Relaxed structures: Zn8S5Se2Te

One point defect at a time was put into Zn8S5Se2Te: Te-on-Zn antisite (site 5 of 8); Se vacancy (site 1 of 2). The perfect cell has 48 atoms. Its lattice was held, and the atoms relaxed.

A neutral Te-on-Zn antisite (site 5 of 8) in Zn8S5Se2Te (P3m1), 48-atom cell, spin-polarized, relaxed in r2SCAN (VASP):
{"group": "P31m", "cell": {"a": 6.793, "c": 25.676}, "sites": [["S", "1a", 0, 0, 0.9755], ["S", "2b", "1/3", "2/3", 0.9764], ["S", "3c", 0, 0.3297, 0.0934], ["S", "3c", 0, 0.3325, 0.587], ["S", "3c", 0, 0.6158, 0.2117], ["S", "3c", 0, 0.6631, 0.4701], ["Se", "1a", 0, 0, 0.3474], ["Se", "2b", "1/3", "2/3", 0.3458], ["Se", "3c", 0, 0.6661, 0.853], ["Te", "1a", 0, 0, 0.2158], ["Te", "1a", 0, 0, 0.716], ["Te", "2b", "1/3", "2/3", 0.7154], ["Zn", "1a", 0, 0, 0.614], ["Zn", "1a", 0, 0, 0.8852], ["Zn", "2b", "1/3", "2/3", 0.253], ["Zn", "2b", "1/3", "2/3", 0.6133], ["Zn", "2b", "1/3", "2/3", 0.8858], ["Zn", "3c", 0, 0.3305, 0.4962], ["Zn", "3c", 0, 0.332, 0.0026], ["Zn", "3c", 0, 0.6617, 0.1199], ["Zn", "3c", 0, 0.6659, 0.7588], ["Zn", "3c", 0, 0.6754, 0.3798]]}

A neutral Te-on-Zn antisite (site 5 of 8) in Zn8S5Se2Te (P3m1), 48-atom cell, spin-polarized, relaxed in PBEsol (VASP):
{"group": "P31m", "cell": {"a": 6.754, "c": 25.546}, "sites": [["S", "1a", 0, 0, 0.9756], ["S", "2b", "1/3", "2/3", 0.9767], ["S", "3c", 0, 0.3302, 0.0935], ["S", "3c", 0, 0.3326, 0.587], ["S", "3c", 0, 0.6137, 0.2117], ["S", "3c", 0, 0.6636, 0.47], ["Se", "1a", 0, 0, 0.3453], ["Se", "2b", "1/3", "2/3", 0.346], ["Se", "3c", 0, 0.6659, 0.8531], ["Te", "1a", 0, 0, 0.2152], ["Te", "1a", 0, 0, 0.7158], ["Te", "2b", "1/3", "2/3", 0.7151], ["Zn", "1a", 0, 0, 0.6138], ["Zn", "1a", 0, 0, 0.8855], ["Zn", "2b", "1/3", "2/3", 0.2529], ["Zn", "2b", "1/3", "2/3", 0.613], ["Zn", "2b", "1/3", "2/3", 0.8865], ["Zn", "3c", 0, 0.3307, 0.496], ["Zn", "3c", 0, 0.3319, 0.0029], ["Zn", "3c", 0, 0.663, 0.1202], ["Zn", "3c", 0, 0.6658, 0.7592], ["Zn", "3c", 0, 0.6765, 0.3796]]}

A neutral Se vacancy (site 1 of 2) in Zn8S5Se2Te (P3m1), 48-atom cell, relaxed in r2SCAN (VASP):
47
Lattice="5.8831 3.3966 0 5.8831 -3.3966 0 0 0 -25.6757" pbc="T T T"
Zn 5.825 -1.16 -25.452
Zn 7.786 2.237 -25.452
Zn 9.733 -1.169 -25.442
S 5.802 -1.161 -23.095
S 9.698 -1.189 -23.085
S 7.774 2.217 -23.095
Zn 5.798 1.118 -22.357
Zn 9.746 1.073 -22.357
Zn 7.72 -2.331 -22.317
S 5.776 1.105 -20.007
S 9.723 1.061 -20.007
S 7.663 -2.364 -19.945
Zn 7.741 -0.075 -19.33
Zn 3.801 -0.043 -19.33
Zn 11.574 -0.106 -18.996
Se 4.022 -0.08 -16.908
Se 7.821 0.135 -16.908
Zn 10.231 0.731 -16.355
Zn 5.744 1.71 -16.355
Zn 8.19 -2.059 -16.003
S 4.043 -2.262 -13.938
S 5.941 1.244 -13.938
S 7.915 -2.218 -13.756
Zn 2.055 -1.147 -13.162
Zn 5.912 -1.035 -13.162
Zn 9.93 -1.055 -13.056
S 2.024 -1.111 -10.792
S 5.928 -1.08 -10.792
S 9.857 -1.097 -10.727
Zn 5.95 -3.353 -10.051
Zn 3.969 0.021 -10.008
Zn 7.881 0.039 -10.008
Te 5.906 -3.378 -7.386
Te 3.939 0.015 -7.356
Te 7.86 0.015 -7.356
Zn 3.947 -2.256 -6.208
Zn 7.853 -2.254 -6.203
Zn 5.898 1.157 -6.208
Se 7.816 -2.275 -3.757
Se 5.857 1.126 -3.761
Se 9.782 1.121 -3.761
Zn 3.894 -0.011 -2.868
Zn 7.816 -0.01 -2.868
Zn 11.736 -0.012 -2.856
S 3.866 -0.029 -0.521
S 7.786 -0.026 -0.521
S 11.704 -0.031 -0.508

A neutral Se vacancy (site 1 of 2) in Zn8S5Se2Te (P3m1), 48-atom cell, relaxed in PBEsol (VASP):
47
Lattice="5.8496 3.3772 0 5.8496 -3.3772 0 0 0 -25.5464" pbc="T T T"
Zn 9.686 -1.157 -25.301
Zn 5.799 -1.149 -25.305
Zn 7.75 2.227 -25.305
S 9.644 -1.181 -22.955
S 5.775 -1.149 -22.961
S 7.737 2.207 -22.961
Zn 7.679 -2.315 -22.183
Zn 5.769 1.12 -22.231
Zn 9.699 1.067 -22.231
S 9.669 1.046 -19.892
S 5.736 1.104 -19.892
S 7.604 -2.359 -19.825
Zn 3.771 -0.05 -19.245
Zn 7.687 -0.078 -19.245
Zn 11.494 -0.113 -18.832
Se 4.009 -0.086 -16.828
Se 7.775 0.146 -16.828
Zn 10.173 0.735 -16.289
Zn 5.718 1.696 -16.289
Zn 8.133 -2.054 -15.937
S 4.026 -2.247 -13.892
S 5.911 1.241 -13.892
S 7.874 -2.203 -13.694
Zn 2.05 -1.136 -13.118
Zn 5.886 -1.026 -13.118
Zn 9.875 -1.048 -13.006
S 2.016 -1.103 -10.757
S 5.898 -1.072 -10.757
S 9.806 -1.088 -10.687
Zn 5.921 -3.331 -10.008
Zn 3.95 0.024 -9.976
Zn 7.84 0.04 -9.976
Te 5.864 -3.364 -7.361
Te 3.906 0.01 -7.337
Te 7.806 0.008 -7.337
Zn 3.912 -2.247 -6.179
Zn 7.799 -2.246 -6.168
Zn 5.855 1.143 -6.179
Se 7.767 -2.264 -3.735
Se 5.82 1.118 -3.742
Se 9.723 1.112 -3.742
Zn 3.87 -0.014 -2.841
Zn 7.767 -0.011 -2.841
Zn 11.665 -0.014 -2.827
S 3.85 -0.026 -0.507
S 7.747 -0.022 -0.507
S 11.643 -0.027 -0.492
